Relaxed structures: MgCdZn2O4

In MgCdZn2O4, every Cd atom was replaced by Cu or Sn. Each began in the structure of MgCdZn2O4, and the atoms and the lattice relaxed within its symmetry.

MgCuZn2O4 (P3m1), spin-polarized, relaxed in PBEsol (VASP):
{"group": "P3m1", "cell": {"a": 3.241, "c": 10.287}, "sites": [["Cu", "1a", 0, 0, 0.2515], ["Mg", "1b", "1/3", "2/3", 0.0061], ["O", "1a", 0, 0, 0.0574], ["O", "1a", 0, 0, 0.5579], ["O", "1b", "1/3", "2/3", 0.3043], ["O", "1b", "1/3", "2/3", 0.8114], ["Zn", "1a", 0, 0, 0.7524], ["Zn", "1b", "1/3", "2/3", 0.499]]}

MgCuZn2O4 (P3m1), held on the lattice of MgCdZn2O4, spin-polarized, relaxed in PBEsol (VASP):
{"group": "P3m1", "cell": {"a": 3.309, "c": 10.857}, "sites": [["Cu", "1a", 0, 0, 0.2498], ["Mg", "1b", "1/3", "2/3", 0.0043], ["O", "1a", 0, 0, 0.0591], ["O", "1a", 0, 0, 0.5592], ["O", "1b", "1/3", "2/3", 0.3077], ["O", "1b", "1/3", "2/3", 0.8114], ["Zn", "1a", 0, 0, 0.75], ["Zn", "1b", "1/3", "2/3", 0.4985]]}
